Computed properties of Zr5Fe (C2/m)

The starting structure is a calculated one from the Alexandria database (agm003197373).

Method
We optimised the atoms and lattice with plane-wave PBEsol in VASP, keeping the symmetry. We then ran r2SCAN (VASP) on the result. For comparison we relaxed it with the machine-learned potential SevenNet-l3i5.

Computing times, on virtual CPUs of a shared AMD EPYC server
Method | k-points | One run
PBEsol (VASP) | 13×13×6 | 2.3 min on 12 CPUs
r2SCAN (VASP) | 13×13×6 | 8.4 min on 8 CPUs
SevenNet-l3i5 | n/a | under 1 s on 1 CPU
One run is the wall time to compute the 6-atom cell from scratch, at fixed geometry with those k-points, plus any analysis of its bands, orbitals and charges, which differs between methods.

The properties listed below are for a state with no moment on Fe. The density of states is a broadened average over interpolated bands, and can be 20% or more from the value at the Fermi level itself.

Properties
Property | Method and value
Formation energy (eV/atom) | PBEsol gives −0.045, SevenNet-l3i5 gives −0.051
Volume per atom (Å³) | PBEsol gives 20.02, SevenNet-l3i5 gives 21.16
Bulk modulus (GPa) | SevenNet-l3i5 gives 89
Density of states at E_F (states/eV per atom) | PBEsol gives 1.17, r2SCAN gives 1.06

It has no band gap in PBEsol, and the states at the Fermi level are mainly Zr d.

Stability
At 0 K, SevenNet-l3i5 finds a vibration that is very soft or unstable.

Structure
data_Zr5Fe
_symmetry_space_group_name_H-M 'C2/m'
_symmetry_Int_Tables_number 12
_cell_length_a 10.691
_cell_length_b 3.254
_cell_length_c 7.31
_cell_angle_alpha 90
_cell_angle_beta 109.18
_cell_angle_gamma 90
loop_
_atom_site_label
_atom_site_fract_x
_atom_site_fract_y
_atom_site_fract_z
Fe1 0 0 0.5
Zr1 0 0 0
Zr2 0.3255 0 0.1882
Zr3 0.3659 0 0.6335